Relaxed structures: CaTiO3

In CaTiO3 at 2.5 GPa, every Ti atom was replaced by V, Cr, Ru or Sn. Each began in the structure of CaTiO3, and the atoms and the lattice relaxed at 2.5 GPa within its symmetry.

CaTiO3 (Pm-3m), at 2.5 GPa, relaxed in BLYP (VASP):
{"group": "Pm-3m", "cell": {"a": 3.899}, "sites": [["Ca", "1b", 0.5, 0.5, 0.5], ["O", "3d", 0, 0, 0.5], ["Ti", "1a", 0, 0, 0]]}

CaTiO3 (Pm-3m), at 2.5 GPa, relaxed in LAK (VASP):
{"group": "Pm-3m", "cell": {"a": 3.866}, "sites": [["Ca", "1b", 0.5, 0.5, 0.5], ["O", "3d", 0, 0, 0.5], ["Ti", "1a", 0, 0, 0]]}

CaTiO3 (Pm-3m), at 2.5 GPa, relaxed in PBE (CP2K):
{"group": "Pm-3m", "cell": {"a": 3.873}, "sites": [["Ca", "1b", 0.5, 0.5, 0.5], ["O", "3d", 0, 0, 0.5], ["Ti", "1a", 0, 0, 0]]}

CaVO3 (Pm-3m), at 2.5 GPa, spin-polarized, relaxed in PBEsol (Quantum ESPRESSO):
{"group": "Pm-3m", "cell": {"a": 3.737}, "sites": [["Ca", "1b", 0.5, 0.5, 0.5], ["O", "3d", 0, 0, 0.5], ["V", "1a", 0, 0, 0]]}

CaVO3 (Pm-3m), at 2.5 GPa, spin-polarized, relaxed in BLYP (VASP):
{"group": "Pm-3m", "cell": {"a": 3.822}, "sites": [["Ca", "1b", 0.5, 0.5, 0.5], ["O", "3d", 0, 0, 0.5], ["V", "1a", 0, 0, 0]]}

CaVO3 (Pm-3m), at 2.5 GPa, spin-polarized, relaxed in PBE (CP2K):
{"group": "Pm-3m", "cell": {"a": 3.794}, "sites": [["Ca", "1b", 0.5, 0.5, 0.5], ["O", "3d", 0, 0, 0.5], ["V", "1a", 0, 0, 0]]}

CaCrO3 (Pm-3m), at 2.5 GPa, spin-polarized, relaxed in PBEsol (Quantum ESPRESSO):
{"group": "Pm-3m", "cell": {"a": 3.714}, "sites": [["Ca", "1b", 0.5, 0.5, 0.5], ["Cr", "1a", 0, 0, 0], ["O", "3d", 0, 0, 0.5]]}

CaCrO3 (Pm-3m), at 2.5 GPa, spin-polarized, relaxed in BLYP (VASP):
{"group": "Pm-3m", "cell": {"a": 3.803}, "sites": [["Ca", "1b", 0.5, 0.5, 0.5], ["Cr", "1a", 0, 0, 0], ["O", "3d", 0, 0, 0.5]]}

CaCrO3 (Pm-3m), at 2.5 GPa, spin-polarized, relaxed in PBE (CP2K):
{"group": "Pm-3m", "cell": {"a": 3.774}, "sites": [["Ca", "1b", 0.5, 0.5, 0.5], ["Cr", "1a", 0, 0, 0], ["O", "3d", 0, 0, 0.5]]}

CaRuO3 (Pm-3m), at 2.5 GPa, spin-polarized, relaxed in PBEsol (Quantum ESPRESSO):
{"group": "Pm-3m", "cell": {"a": 3.847}, "sites": [["Ca", "1b", 0.5, 0.5, 0.5], ["O", "3d", 0, 0, 0.5], ["Ru", "1a", 0, 0, 0]]}

CaRuO3 (Pm-3m), at 2.5 GPa, spin-polarized, relaxed in BLYP (VASP):
{"group": "Pm-3m", "cell": {"a": 3.944}, "sites": [["Ca", "1b", 0.5, 0.5, 0.5], ["O", "3d", 0, 0, 0.5], ["Ru", "1a", 0, 0, 0]]}

CaRuO3 (Pm-3m), at 2.5 GPa, spin-polarized, relaxed in PBE (CP2K):
{"group": "Pm-3m", "cell": {"a": 3.915}, "sites": [["Ca", "1b", 0.5, 0.5, 0.5], ["O", "3d", 0, 0, 0.5], ["Ru", "1a", 0, 0, 0]]}

CaSnO3 (Pm-3m), at 2.5 GPa, relaxed in PBEsol (Quantum ESPRESSO):
{"group": "Pm-3m", "cell": {"a": 4.006}, "sites": [["Ca", "1b", 0.5, 0.5, 0.5], ["O", "3d", 0, 0, 0.5], ["Sn", "1a", 0, 0, 0]]}

CaSnO3 (Pm-3m), at 2.5 GPa, relaxed in BLYP (VASP):
{"group": "Pm-3m", "cell": {"a": 4.08}, "sites": [["Ca", "1b", 0.5, 0.5, 0.5], ["O", "3d", 0, 0, 0.5], ["Sn", "1a", 0, 0, 0]]}

CaSnO3 (Pm-3m), at 2.5 GPa, relaxed in LAK (VASP):
{"group": "Pm-3m", "cell": {"a": 4.012}, "sites": [["Ca", "1b", 0.5, 0.5, 0.5], ["O", "3d", 0, 0, 0.5], ["Sn", "1a", 0, 0, 0]]}

CaSnO3 (Pm-3m), at 2.5 GPa, relaxed in PBE (CP2K):
{"group": "Pm-3m", "cell": {"a": 4.065}, "sites": [["Ca", "1b", 0.5, 0.5, 0.5], ["O", "3d", 0, 0, 0.5], ["Sn", "1a", 0, 0, 0]]}
